Relaxed structures: MgCd2S3

The outermost plane of Cd on both faces of a (10-10) film of MgCd2S3 was replaced by Mn, Zn or Hg. The film has 18 atoms in its cell. They relaxed, at the in-plane lattice that an earlier step gave it.

A (10-10) film of MgCd2S3, about 10 Å thick ({211} on the underlying cubic axes), relaxed in PBEsol (Quantum ESPRESSO):
18
Lattice="3.7754 0 0 0 9.2412 0 0 0 21.7029" pbc="T T F"
S 0 7.616 6.6
Cd 0 3.118 6.951
S 1.888 4.581 7.412
Mg 1.888 8.758 7.604
S 0 1.23 8.49
Cd 0 6.284 8.679
Cd 1.888 3.076 9.653
S 1.888 7.736 10.004
Mg 0 0 10.851
S 0 4.621 10.851
S 1.888 1.505 11.699
Cd 1.888 6.165 12.049
Cd 0 2.957 13.024
S 0 8.011 13.213
Mg 1.888 0.483 14.099
S 1.888 4.66 14.291
Cd 0 6.123 14.752
S 0 1.626 15.103

A (10-10) film of MgCd2S3, about 10 Å thick ({211} on the underlying cubic axes), with Mn for the outermost Cd, spin-polarized, relaxed in PBEsol (Quantum ESPRESSO):
18
Lattice="3.7754 0 0 0 9.2412 0 0 0 21.5032" pbc="T T F"
S 0 7.636 6.481
Mn 0 3.151 7.183
S 1.888 4.465 7.357
Mg 1.888 8.77 7.47
S 0 1.245 8.384
Cd 0 6.26 8.526
Cd 1.888 3.056 9.618
S 1.888 7.745 9.875
Mg 0 0 10.752
S 0 4.621 10.752
S 1.888 1.496 11.628
Cd 1.888 6.185 11.886
Cd 0 2.981 12.977
S 0 7.997 13.119
Mg 1.888 0.471 14.033
S 1.888 4.776 14.146
Mn 0 6.09 14.32
S 0 1.605 15.022

A (10-10) film of MgCd2S3, about 10 Å thick ({211} on the underlying cubic axes), with Zn for the outermost Cd, relaxed in PBEsol (Quantum ESPRESSO):
18
Lattice="3.7754 0 0 0 9.2412 0 0 0 21.5032" pbc="T T F"
S 0 7.526 6.499
Zn 0 3.159 7.283
S 1.888 4.383 7.287
Mg 1.888 8.734 7.435
S 0 1.192 8.329
Cd 0 6.247 8.578
Cd 1.888 3.029 9.605
S 1.888 7.749 9.884
Mg 0 0 10.752
S 0 4.621 10.752
S 1.888 1.492 11.62
Cd 1.888 6.212 11.898
Cd 0 2.994 12.925
S 0 8.049 13.174
Mg 1.888 0.507 14.068
S 1.888 4.858 14.217
Zn 0 6.083 14.221
S 0 1.715 15.005

A (10-10) film of MgCd2S3, about 10 Å thick ({211} on the underlying cubic axes), with Hg for the outermost Cd, relaxed in PBEsol (Quantum ESPRESSO):
18
Lattice="3.7754 0 0 0 9.2412 0 0 0 21.5032" pbc="T T F"
S 0 7.586 6.513
Hg 0 3.124 6.859
S 1.888 4.647 7.263
Mg 1.888 8.75 7.499
S 0 1.197 8.386
Cd 0 6.279 8.604
Cd 1.888 3.086 9.528
S 1.888 7.73 9.92
Mg 0 0 10.752
S 0 4.621 10.752
S 1.888 1.511 11.584
Cd 1.888 6.155 11.975
Cd 0 2.962 12.899
S 0 8.044 13.118
Mg 1.888 0.491 14.005
S 1.888 4.594 14.24
Hg 0 6.117 14.644
S 0 1.656 14.991
